Trigonal ZnPb4Se4S4 from first principles

ZnPb4Se4S4 was built from CuPb4Se4S4 (R3m; itself made from CuSn4S8 by substitution) by replacing Cu by Zn.

VASP relaxed the cell in PBE, with PBE PAW potentials (S, Zn, Se, Pb_d), a 500 eV cutoff, Gaussian smearing of 0.1 eV. A copy was also relaxed with the machine-learned potential PET-OMAD-S.

Computing times, on virtual CPUs of a shared server
Method | k-points | One run
PBE (VASP) | 5×5×5 | 2.1 min on 6 CPUs
PET-OMAD-S | n/a | under 1 s on 1 CPU
One run is the wall time to compute the 13-atom cell from scratch, at fixed geometry with those k-points, plus any analysis of its bands, orbitals and charges, which differs between methods.

The density of states is a broadened average over interpolated bands, and can be 20% or more from the value at the Fermi level itself. The formation energy's elemental references include the S8 molecule.

data_ZnPb4Se4S4
_symmetry_space_group_name_H-M 'R3m'
_symmetry_Int_Tables_number 160
_cell_length_a 8.091
_cell_length_b 8.091
_cell_length_c 19.481
_cell_angle_alpha 90
_cell_angle_beta 90
_cell_angle_gamma 120
loop_
_atom_site_label
_atom_site_fract_x
_atom_site_fract_y
_atom_site_fract_z
S1 0 0 0.3709
S2 0.323 0.1615 0.0445
Zn1 0 0 0.4905
Se1 0.1686 0.3373 0.2093
Se2 0 0 0.8686
Pb1 0.3538 0.1769 0.296
Pb2 0 0 0.1209

Property | PBE | PET-OMAD-S
Formation energy (eV/atom) | −0.147 | −0.154
Volume per atom (Å³) | 28.32 | 26.46
Bulk modulus (GPa) | n/a | 33
Density of states within 0.4 eV of E_F (states/eV per atom) | 0.49 | n/a

It has no band gap in PBE, and the states at the Fermi level are mainly Se p, S p and Pb s. Local-orbital RPBE in the program SIESTA disagrees on the volume per atom, giving 30.90 Å³.

At 0 K, PET-OMAD-S finds no imaginary vibration at the zone centre.